Computed properties of Rb2SnCdI6 (P4/m)

This crystal was derived from Cs2SnGeI6 (P4/m; itself made from CsSnI3 by substitution) by replacing Ge by Cd, then replacing Cs by Rb.

Method
GPAW relaxed the cell in PBE, with GPAW's PBE PAW data sets, plane waves to 550 eV, Gaussian smearing of 0.02 eV. That geometry also served for the hybrid PBE0 (VASP).

Computing times, on virtual CPUs of a shared server
Method | k-points | One run
PBE (GPAW) | 3×3×4 | 2.2 min on 2 CPUs
mBJ (VASP) | 3×3×4 | not given
PBE0 (VASP) | 2×2×2 | not given
One run is the wall time to compute the 10-atom cell from scratch, at fixed geometry with those k-points, plus any analysis of its bands, orbitals and charges, which differs between methods.

A machine-learned potential finds that this structure, once disturbed, distorts and gains at least 13 meV per atom. Spin-orbit coupling is left out of the properties listed below, though the crystal holds I. The formation energy's elemental references include the I2 molecule.

Structure
The crystal is tetragonal (P4/m). Its primitive cell in JSON:
{"lattice_angstrom": [[0.0, 0.0, 8.3945], [-8.3945, 0.0, 0.0], [0.0, -6.3294, 0.0]], "species": ["Cd", "Sn", "I", "I", "I", "I", "I", "I", "Rb", "Rb"], "fractional": [[0.0, 0.0, 0.5], [0.5, 0.5, 0.5], [0.8266, 0.689, 0.5], [0.689, 0.1734, 0.5], [0.5, 0.5, 0.0], [0.0, 0.0, 0.0], [0.1734, 0.311, 0.5], [0.311, 0.8266, 0.5], [0.0, 0.5, 0.0], [0.5, 0.0, 0.0]]}

Stability
At 0 K, the machine-learned potential PET-OMat-S finds it unstable, with imaginary vibration at the zone centre (down to 41i cm⁻¹).

Properties
Property | Method and value
Band gap (eV) | PBE gives 0.96, PBE0 gives 2.24
Formation energy (eV/atom) | PBE gives −1.046
Volume per atom (Å³) | PBE gives 44.60

In PBE the gap is indirect; the valence edge is mainly I p and Sn s; the conduction edge is mainly Cd s and I p.